Relaxed structures: PdAl

In PdAl, one Pd atom in 16 was replaced by Li, Co or Zn. All runs used one cell of 32 atoms, in which the atoms and the lattice relaxed.

Li substituting for Pd in PdAl (P213), 1 in 16, relaxed in r2SCAN:
{"group": "R3", "cell": {"a": 13.741, "c": 8.459}, "sites": [["Al", "3a", 0, 0, 0.5945], ["Al", "9b", 0.0018, 0.5002, 0.5929], ["Al", "9b", 0.0187, 0.3839, 0.1363], ["Al", "9b", 0.0206, 0.8827, 0.1427], ["Al", "9b", 0.0313, 0.8132, 0.469], ["Al", "9b", 0.1854, 0.7198, 0.4637], ["Li", "3a", 0, 0, 0.8987], ["Pd", "9b", 0.049, 0.6998, 0.6988], ["Pd", "9b", 0.0493, 0.1982, 0.7028], ["Pd", "9b", 0.134, 0.0154, 0.3684], ["Pd", "9b", 0.1571, 0.4553, 0.6981], ["Pd", "9b", 0.1653, 0.3334, 0.2296]]}

Li substituting for Pd in PdAl (P213), 1 in 16, relaxed in PBEsol:
{"group": "R3", "cell": {"a": 13.705, "c": 8.428}, "sites": [["Al", "3a", 0, 0, 0.0945], ["Al", "9b", 0.0017, 0.5002, 0.0928], ["Al", "9b", 0.019, 0.384, 0.6363], ["Al", "9b", 0.0208, 0.883, 0.6422], ["Al", "9b", 0.0313, 0.813, 0.9689], ["Al", "9b", 0.1857, 0.7196, 0.9641], ["Li", "3a", 0, 0, 0.3982], ["Pd", "9b", 0.049, 0.7, 0.199], ["Pd", "9b", 0.0491, 0.1984, 0.2027], ["Pd", "9b", 0.1338, 0.0152, 0.8685], ["Pd", "9b", 0.1569, 0.4551, 0.1983], ["Pd", "9b", 0.1655, 0.3335, 0.7295]]}

Li substituting for Pd in PdAl (P213), 1 in 16, relaxed in r2SCAN+rVV10:
{"group": "R3", "cell": {"a": 13.706, "c": 8.435}, "sites": [["Al", "3a", 0, 0, 0.0947], ["Al", "9b", 0.0017, 0.5002, 0.093], ["Al", "9b", 0.0187, 0.3839, 0.6363], ["Al", "9b", 0.0206, 0.8829, 0.6423], ["Al", "9b", 0.0314, 0.8132, 0.9689], ["Al", "9b", 0.1855, 0.7197, 0.9638], ["Li", "3a", 0, 0, 0.3987], ["Pd", "9b", 0.049, 0.6998, 0.1988], ["Pd", "9b", 0.0493, 0.1983, 0.2027], ["Pd", "9b", 0.134, 0.0155, 0.8684], ["Pd", "9b", 0.1569, 0.4551, 0.1981], ["Pd", "9b", 0.1654, 0.3334, 0.7298]]}

Li substituting for Pd in PdAl (P213), 1 in 16, relaxed in HSE06:
{"group": "R3", "cell": {"a": 13.739, "c": 8.456}, "sites": [["Al", "3a", 0, 0, 0.0935], ["Al", "9b", 0.0018, 0.5002, 0.092], ["Al", "9b", 0.0193, 0.3842, 0.6366], ["Al", "9b", 0.0211, 0.8828, 0.6431], ["Al", "9b", 0.0309, 0.8127, 0.9695], ["Al", "9b", 0.1859, 0.7198, 0.964], ["Li", "3a", 0, 0, 0.3983], ["Pd", "9b", 0.0485, 0.7002, 0.1991], ["Pd", "9b", 0.0489, 0.1985, 0.2032], ["Pd", "9b", 0.1336, 0.0146, 0.8686], ["Pd", "9b", 0.1579, 0.4557, 0.1982], ["Pd", "9b", 0.1654, 0.3335, 0.7284]]}

Co substituting for Pd in PdAl (P213), 1 in 16, relaxed in r2SCAN:
{"group": "R3", "cell": {"a": 13.735, "c": 8.364}, "sites": [["Al", "3a", 0, 0, 0.1025], ["Al", "9b", 0.0208, 0.8893, 0.6271], ["Al", "9b", 0.0213, 0.3858, 0.6345], ["Al", "9b", 0.0318, 0.813, 0.9681], ["Al", "9b", 0.1668, 0.8324, 0.4288], ["Al", "9b", 0.1897, 0.7152, 0.9708], ["Co", "3a", 0, 0, 0.3963], ["Pd", "9b", 0.0004, 0.5007, 0.3986], ["Pd", "9b", 0.0488, 0.2005, 0.2032], ["Pd", "9b", 0.0491, 0.701, 0.2016], ["Pd", "9b", 0.1316, 0.0152, 0.8678], ["Pd", "9b", 0.1515, 0.4504, 0.1998]]}

Co substituting for Pd in PdAl (P213), 1 in 16, relaxed in PBEsol:
{"group": "R3", "cell": {"a": 13.695, "c": 8.343}, "sites": [["Al", "3a", 0, 0, 0.1022], ["Al", "9b", 0.0209, 0.8892, 0.6274], ["Al", "9b", 0.0214, 0.386, 0.6346], ["Al", "9b", 0.0318, 0.8129, 0.9682], ["Al", "9b", 0.1668, 0.8323, 0.4285], ["Al", "9b", 0.1898, 0.7154, 0.9708], ["Co", "3a", 0, 0, 0.3963], ["Pd", "9b", 0.0004, 0.5007, 0.3982], ["Pd", "9b", 0.0488, 0.2007, 0.2032], ["Pd", "9b", 0.0491, 0.7011, 0.2016], ["Pd", "9b", 0.1314, 0.015, 0.8679], ["Pd", "9b", 0.1515, 0.4504, 0.1999]]}

Co substituting for Pd in PdAl (P213), 1 in 16, relaxed in r2SCAN+rVV10:
{"group": "R3", "cell": {"a": 13.699, "c": 8.343}, "sites": [["Al", "3a", 0, 0, 0.1024], ["Al", "9b", 0.0208, 0.8892, 0.6271], ["Al", "9b", 0.0213, 0.3858, 0.6345], ["Al", "9b", 0.0319, 0.813, 0.9682], ["Al", "9b", 0.1668, 0.8324, 0.4289], ["Al", "9b", 0.1897, 0.7153, 0.9708], ["Co", "3a", 0, 0, 0.3963], ["Pd", "9b", 0.0004, 0.5007, 0.3987], ["Pd", "9b", 0.0489, 0.2005, 0.2032], ["Pd", "9b", 0.0492, 0.701, 0.2015], ["Pd", "9b", 0.1316, 0.0153, 0.8678], ["Pd", "9b", 0.1514, 0.4504, 0.1998]]}

Co substituting for Pd in PdAl (P213), 1 in 16, relaxed in HSE06:
{"group": "R3", "cell": {"a": 13.73, "c": 8.358}, "sites": [["Al", "3a", 0, 0, 0.3974], ["Al", "9b", 0.0013, 0.5012, 0.4052], ["Al", "9b", 0.0486, 0.8575, 0.1955], ["Al", "9b", 0.0528, 0.3551, 0.1987], ["Al", "9b", 0.1319, 0.1104, 0.873], ["Al", "9b", 0.1457, 0.6982, 0.1986], ["Co", "3a", 0, 0, 0.105], ["Pd", "9b", 0.0139, 0.632, 0.6314], ["Pd", "9b", 0.0144, 0.1311, 0.6316], ["Pd", "9b", 0.0349, 0.2159, 0.9663], ["Pd", "9b", 0.1665, 0.8328, 0.4358], ["Pd", "9b", 0.1811, 0.4657, 0.9631]]}

Zn substituting for Pd in PdAl (P213), 1 in 16, relaxed in r2SCAN:
{"group": "R3", "cell": {"a": 13.759, "c": 8.45}, "sites": [["Al", "3a", 0, 0, 0.0906], ["Al", "9b", 0.0002, 0.4996, 0.0931], ["Al", "9b", 0.0191, 0.3839, 0.6358], ["Al", "9b", 0.0203, 0.882, 0.6434], ["Al", "9b", 0.0309, 0.8131, 0.9694], ["Al", "9b", 0.1836, 0.7205, 0.9638], ["Pd", "9b", 0.0492, 0.1979, 0.2029], ["Pd", "9b", 0.0496, 0.6997, 0.1989], ["Pd", "9b", 0.1337, 0.0153, 0.8679], ["Pd", "9b", 0.1565, 0.4556, 0.1977], ["Pd", "9b", 0.1651, 0.3334, 0.7302], ["Zn", "3a", 0, 0, 0.3996]]}

Zn substituting for Pd in PdAl (P213), 1 in 16, relaxed in PBEsol:
{"group": "R3", "cell": {"a": 13.722, "c": 8.424}, "sites": [["Al", "3a", 0, 0, 0.0904], ["Al", "9b", 0.0004, 0.4997, 0.093], ["Al", "9b", 0.0192, 0.384, 0.6359], ["Al", "9b", 0.0205, 0.8821, 0.6433], ["Al", "9b", 0.0308, 0.8129, 0.9694], ["Al", "9b", 0.1837, 0.7204, 0.964], ["Pd", "9b", 0.0491, 0.198, 0.2028], ["Pd", "9b", 0.0496, 0.6998, 0.199], ["Pd", "9b", 0.1338, 0.0152, 0.8679], ["Pd", "9b", 0.1565, 0.4555, 0.1979], ["Pd", "9b", 0.1652, 0.3335, 0.73], ["Zn", "3a", 0, 0, 0.3997]]}

Zn substituting for Pd in PdAl (P213), 1 in 16, relaxed in r2SCAN+rVV10:
{"group": "R3", "cell": {"a": 13.723, "c": 8.427}, "sites": [["Al", "3a", 0, 0, 0.5908], ["Al", "9b", 0.0002, 0.4996, 0.5932], ["Al", "9b", 0.0191, 0.3839, 0.1358], ["Al", "9b", 0.0203, 0.8821, 0.1432], ["Al", "9b", 0.0309, 0.8131, 0.4693], ["Al", "9b", 0.1836, 0.7204, 0.4639], ["Pd", "9b", 0.0493, 0.198, 0.7028], ["Pd", "9b", 0.0496, 0.6996, 0.6989], ["Pd", "9b", 0.1337, 0.0153, 0.3679], ["Pd", "9b", 0.1563, 0.4554, 0.6977], ["Pd", "9b", 0.1651, 0.3334, 0.2303], ["Zn", "3a", 0, 0, 0.8996]]}

Zn substituting for Pd in PdAl (P213), 1 in 16, relaxed in HSE06:
{"group": "R3", "cell": {"a": 13.76, "c": 8.457}, "sites": [["Al", "3a", 0, 0, 0.0884], ["Al", "9b", 0.0006, 0.4998, 0.0922], ["Al", "9b", 0.0196, 0.3841, 0.6361], ["Al", "9b", 0.0208, 0.8818, 0.6448], ["Al", "9b", 0.0304, 0.8126, 0.97], ["Al", "9b", 0.1835, 0.7212, 0.9637], ["Pd", "9b", 0.0489, 0.1982, 0.2033], ["Pd", "9b", 0.0491, 0.6999, 0.1992], ["Pd", "9b", 0.1336, 0.0146, 0.8682], ["Pd", "9b", 0.1577, 0.4562, 0.1979], ["Pd", "9b", 0.165, 0.3335, 0.7289], ["Zn", "3a", 0, 0, 0.3987]]}

Zn substituting for Pd in PdAl (P213), 1 in 16, relaxed in HISS:
{"group": "R3", "cell": {"a": 13.73, "c": 8.438}, "sites": [["Al", "3a", 0, 0, 0.0882], ["Al", "9b", 0.0004, 0.4997, 0.0921], ["Al", "9b", 0.0197, 0.3842, 0.6361], ["Al", "9b", 0.0208, 0.8819, 0.6446], ["Al", "9b", 0.0303, 0.8126, 0.9701], ["Al", "9b", 0.1836, 0.7213, 0.9639], ["Pd", "9b", 0.0488, 0.1983, 0.2034], ["Pd", "9b", 0.049, 0.7, 0.1993], ["Pd", "9b", 0.1334, 0.0144, 0.8682], ["Pd", "9b", 0.1578, 0.4562, 0.1979], ["Pd", "9b", 0.165, 0.3334, 0.7287], ["Zn", "3a", 0, 0, 0.3981]]}
